Crystal record: Ba3SrAu4Sn2 (C2)

Ba3SrAu4Sn2 was modelled from Ba2Au2Sn (Immm) by replacing 25% of the Ba by Sr in an ordered pattern.

How was it computed?
The DFT code relaxed the cell in r2SCAN, with the DFT code's soft PAW datasets, plane waves to 500 eV, Gaussian smearing of 0.1 eV. A copy was also relaxed with PBEsol and the machine-learned potential SevenNet-l3i5.

Computing times, on virtual CPUs of a shared AMD EPYC server
Method | k-points | One run
r2SCAN | 5×5×4 | 2.9 min on 1 CPU
PBEsol | 5×5×4 | 1.7 min on 1 CPU
SevenNet-l3i5 | n/a | under 1 s on 1 CPU
One run is the wall time to compute the 10-atom cell from scratch, at fixed geometry with those k-points, plus any analysis of its bands, orbitals and charges, which differs between methods.

The density of states is a broadened average over interpolated bands, and can be 20% or more from the value at the Fermi level itself.

What does the calculation predict?
Property | Method and value
Formation energy (eV/atom) | r2SCAN gives −0.797, PBEsol gives −0.726, SevenNet-l3i5 gives −0.740
Volume per atom (Å³) | r2SCAN gives 29.78, PBEsol gives 28.49, SevenNet-l3i5 gives 31.36
Bulk modulus (GPa) | PBEsol gives 50, SevenNet-l3i5 gives 36
Density of states within 0.4 eV of E_F (states/eV per atom) | r2SCAN gives 0.34, PBEsol gives 0.42
Shear modulus (GPa) | PBEsol gives 21, SevenNet-l3i5 gives 11

It has no band gap in r2SCAN.

What is known of its stability?
At 0 K, r2SCAN finds no imaginary vibration at the zone centre. Its r2SCAN energy of mixing from Ba2Au2Sn and Sr2Au2Sn in the Immm structure is +6 meV/atom.

Where are the atoms?
The crystal is monoclinic (C2). Its primitive cell in POSCAR format:
Ba3SrAu4Sn2
1.0
-4.7476 3.2556 -2.4021
4.7476 3.2556 -2.4021
0 -6.5228 -4.8198
Sn Sr Ba Au
2 1 3 4
Direct
0.7498 0.7554 0.7541
0.2446 0.2502 0.2459
0.7044 0.2956 0
0.2039 0.7961 0.5
0.2955 0.7045 0
0.7958 0.2042 0.5
0.8539 0.8557 0.1343
0.37 0.3622 0.6483
0.6378 0.63 0.3517
0.1443 0.1461 0.8657